BaZnAlGa2 (Imm2)

BaZnAlGa2 was built from BaZnInGa2 (Imm2) by replacing In by Al.

How was it computed?
We optimised the atoms and lattice with plane-wave r2SCAN, keeping the symmetry. For comparison we relaxed it with the hybrid HSE06, PBEsol and the machine-learned potential PET-OMAD-S.

Computing times, on virtual CPUs of a shared AMD EPYC server
Method | k-points | One run
r2SCAN | 8×8×8 | 65 s on 1 CPU
PBEsol | 8×8×8 | 40 s on 1 CPU
r2SCAN+SOC | 8×8×8 | 1.8 min on 1 CPU
HSE06 | 7×7×7 | 55 s on 4 CPUs
HSE12s | 7×7×7 | 62 s on 4 CPUs
PET-OMAD-S | n/a | under 1 s on 1 CPU
One run is the wall time to compute the 5-atom cell from scratch, at fixed geometry with those k-points, plus any analysis of its bands, orbitals and charges, which differs between methods.

HSE06 tends to make a metal's bands too wide and its moments too large, so a GGA is often nearer to measurement. The density of states is a broadened average over interpolated bands, and can be 20% or more from the value at the Fermi level itself.

Where are the atoms?
{"space_group": "Imm2 (No. 44)", "abc_angstrom": [4.433, 4.445, 11.233], "angles": [90, 90, 90], "sites": [["Zn", "2a", 0, 0, 0.6203], ["Ga", "2a", 0, 0, 0.3833], ["Ga", "2b", 0.5, 0, 0.2466], ["Al", "2b", 0, 0.5, 0.2493], ["Ba", "2a", 0, 0, 0.0006]]}

What does the calculation predict?
Property | Method and value
Formation energy (eV/atom) | r2SCAN gives −0.407, HSE06 gives −0.386, PBEsol gives −0.385, PET-OMAD-S gives −0.368
Volume per atom (Å³) | r2SCAN gives 22.14, HSE06 gives 22.40, PBEsol gives 21.46, PET-OMAD-S gives 21.43
Bulk modulus (GPa) | r2SCAN gives 54, HSE06 gives 51, PBEsol gives 56, PET-OMAD-S gives 51
Density of states at E_F (states/eV per atom) | r2SCAN gives 0.34, HSE06 gives 0.29, PBEsol gives 0.36
Shear modulus (GPa) | r2SCAN gives 37, HSE06 gives 37, PBEsol gives 37, PET-OMAD-S gives 34
Debye temperature from elasticity (K) | r2SCAN gives 303, HSE06 gives 302, PBEsol gives 301, PET-OMAD-S gives 288

It has no band gap in r2SCAN, and the states at the Fermi level are mainly Ga p and Al p. It has none in HSE06 or HSE12s either.

What is known of its stability?
At 0 K, PBEsol finds no imaginary vibration at the zone centre.